YZnPb (P63/mmc)

YZnPb was built from YZnSn (P63/mmc) by replacing Sn by Pb.

Method
Structure relaxed by r2SCAN in our DFT code. Also run on that structure: the hybrid HISS (our DFT code). Relaxed separately: PBEsol (our DFT code) and the machine-learned potential PET-OMAD-S.

Computing times, on virtual CPUs of a shared AMD EPYC server
Method | k-points | One run
r2SCAN (our DFT code) | 8×8×2 | 54 s on 1 CPU
r2SCAN (VASP) | 8×8×2 | not given
PBEsol (our DFT code) | 8×8×2 | 28 s on 1 CPU
TM (VASP) | 8×8×2 | not given
r2SCAN+SOC (our DFT code) | 8×8×2 | 72 s on 2 CPUs
HISS (our DFT code) | 8×8×2 | 54 s on 8 CPUs
HSE06 (our DFT code) | 8×8×2 | 60 s on 8 CPUs
PET-OMAD-S | n/a | under 1 s on 1 CPU
One run is the wall time to compute the 12-atom cell from scratch, at fixed geometry with those k-points, plus any analysis of its bands, orbitals and charges, which differs between methods.

HISS tends to make a metal's bands too wide and its moments too large, so a GGA is often nearer to measurement. HISS is a doubly range-separated hybrid on PBE, with exact exchange only at middle range. The density of states is a broadened average over interpolated bands, and can be 20% or more from the value at the Fermi level itself.

Structure
The crystal is hexagonal (P63/mmc). Its primitive cell in extended XYZ format, in Å:
12
Lattice="4.5277 0 0 -2.2638 3.9211 0 0 0 16.2905" pbc="T T T"
Zn 0 2.614 2.709
Zn 2.264 1.307 13.582
Zn 2.264 1.307 10.854
Zn 0 2.614 5.437
Y 0 0 0
Y 0 0 8.145
Y 0 0 4.073
Y 0 0 12.218
Pb 0 2.614 9.956
Pb 2.264 1.307 6.335
Pb 2.264 1.307 1.811
Pb 0 2.614 14.48

Properties
Property | r2SCAN | PBEsol | PET-OMAD-S | HISS
Formation energy (eV/atom) | −0.562 | −0.473 | −0.475 | n/a
Volume per atom (Å³) | 24.10 | 23.29 | 23.34 | n/a
Bulk modulus (GPa) | n/a | 66 | 60 | n/a
Density of states within 0.4 eV of E_F (states/eV per atom) | 0.17 | 0.20 | n/a | 0.12
Shear modulus (GPa) | n/a | 43 | 37 | n/a
Debye temperature from elasticity (K) | n/a | 258 | 241 | n/a
Highest phonon at Γ (cm⁻¹) | n/a | 194 | 190 | n/a

It has no band gap in r2SCAN, and the states at the Fermi level are mainly Y d. It has none in HISS or HSE06 either.

Stability
At 0 K, PBEsol finds no imaginary vibration at the zone centre.